Monoclinic CoAg3Cu2 from first principles

The starting structure is that of Cu (Fm-3m), with 1/2 of the Cu replaced by Ag and 1/6 of the Cu replaced by Co in one ordered arrangement.

Method
PBEsol: plane-wave DFT (our DFT code), gave the structure
HSE06: hybrid DFT (our DFT code), at the PBEsol geometry
MACE-MPA-0: machine-learned potential, relaxed for itself

Computing times, on virtual CPUs of a shared AMD EPYC server
Method | k-points | One run
PBEsol (our DFT code) | 14×14×5 | 94 s on 2 CPUs
OFR2 (VASP) | 14×14×5 | not given
r2SCAN (our DFT code) | 14×14×5 | 86 s on 2 CPUs
HSE06 (our DFT code) | 13×13×5 | 91 s on 16 CPUs
HSE12 (our DFT code) | 13×13×5 | 91 s on 16 CPUs
MACE-MPA-0 | n/a | under 1 s on 1 CPU
PBEsol+DMFT (w2dynamics) | 14×14×14 | not given
One run is the wall time to compute the 6-atom cell from scratch, at fixed geometry with those k-points, plus any analysis of its bands, orbitals and charges, which differs between methods. DMFT's k-points and times are for primitive cells, which can have fewer atoms, and one run covers its bands and all the iterations of its loop.

HSE06 tends to make a metal's bands too wide and its moments too large, so a GGA is often nearer to measurement. The density of states is a broadened average over interpolated bands, and can be 20% or more from the value at the Fermi level itself. Bulk CoAg3Cu2 was computed with parallel spins. At its relaxed geometry under PBEsol, the lower of two antiparallel starts ends within 15 meV per magnetic atom, so the true order is left open.

Structure
data_CoAg3Cu2
_symmetry_space_group_name_H-M 'C2/m'
_symmetry_Int_Tables_number 12
_cell_length_a 8.945
_cell_length_b 2.721
_cell_length_c 7.497
_cell_angle_alpha 90
_cell_angle_beta 113.49
_cell_angle_gamma 90
loop_
_atom_site_label
_atom_site_fract_x
_atom_site_fract_y
_atom_site_fract_z
Co1 0 0 0.5
Cu1 0.3363 0 0.6417
Ag1 0.3312 0 0.1881
Ag2 0 0 0

Stability
At 0 K, PBEsol finds no imaginary vibration at the zone centre, though r2SCAN in our DFT code finds it unstable, with imaginary vibration at the zone centre (down to 41i cm⁻¹). In PBEsol it is unstable against its elements.

Properties
Property | PBEsol | HSE06 | MACE-MPA-0
Formation energy (eV/atom) | 0.222 | n/a | 0.216
Spin moment per atom (μB) | 0.25 | 0.32 | n/a
Volume per atom (Å³) | 13.95 | n/a | 14.98
Bulk modulus (GPa) | 142 | n/a | 107
Density of states at E_F (states/eV per atom) | 0.76 | 0.23 | n/a
Shear modulus (GPa) | 37 | n/a | 32

It has no band gap in PBEsol, and the states at the Fermi level are mainly Co d. It has none in HSE06 or HSE12 either. Dynamical mean-field theory (PBEsol+DMFT in w2dynamics; U = 7.3 eV and J = 0.88 eV on Co d) describes the paramagnet at 600 K. Such results depend on U and J. The paramagnet is a metal whose quasiparticles are damped, so its mass enhancement is rough. It has a mass enhancement of 5.2 and unscreened d moments of up to 1.5 μB.